Pt3Cu5 (Cmmm)

Pt3Cu5 was built from Pt3Ag5 (R-3m) by relaxing it anew from a structure of space group Cmmm, then replacing Ag by Cu.

How was it computed?
We optimised the atoms and lattice with plane-wave r2SCAN in VASP, keeping the symmetry. For comparison we relaxed it with PBEsol (VASP), the machine-learned potential PET-MAD-S 1.6 and r2SCAN-L (VASP).

Computing times, on virtual CPUs of a shared AMD EPYC server
Method | k-points | One run
r2SCAN (VASP) | 6×6×9 | 4.6 min on 2 CPUs
PBEsol (VASP) | 6×6×9 | 2.3 min on 1 CPU
r2SCAN-L (VASP) | 6×6×9 | 4.7 min on 1 CPU
PET-MAD-S 1.6 | n/a | under 1 s on 1 CPU
One run is the wall time to compute the 8-atom cell from scratch, at fixed geometry with those k-points, plus any analysis of its bands, orbitals and charges, which differs between methods.

In a related crystal, the density of states at E_F still moved on a denser k-mesh. r2SCAN-L is an orbital-free form of r2SCAN, which takes the density's Laplacian in place of the kinetic energy density. The density of states is a broadened average over interpolated bands, and can be 20% or more from the value at the Fermi level itself.

Where are the atoms?
The crystal is orthorhombic (Cmmm). Its primitive cell in POSCAR format:
Pt3Cu5
1.0
3.8013 -3.626 0
3.8013 3.626 0
0 0 3.7914
Cu Pt
5 3
Direct
0.5 0.5 0
0 0.5 0
0.5 0 0
0.7506 0.2494 0.5
0.2494 0.7506 0.5
0 0 0
0.2603 0.2603 0.5
0.7397 0.7397 0.5

What does the calculation predict?
Property | Method and value
Formation energy (eV/atom) | r2SCAN gives −0.155, PBEsol gives −0.121, PET-MAD-S 1.6 gives −0.162, r2SCAN-L gives −0.137
Volume per atom (Å³) | r2SCAN gives 13.06, PBEsol gives 12.85, PET-MAD-S 1.6 gives 13.12, r2SCAN-L gives 13.39
Bulk modulus (GPa) | PET-MAD-S 1.6 gives 176
Density of states at E_F (states/eV per atom) | r2SCAN gives 0.51, PBEsol gives 0.58, r2SCAN-L gives 0.54

It has no band gap in r2SCAN, and the states at the Fermi level are mainly Pt d and Cu d.

What is known of its stability?
At 0 K, PET-MAD-S 1.6 finds no imaginary vibration in a supercell of 64 atoms.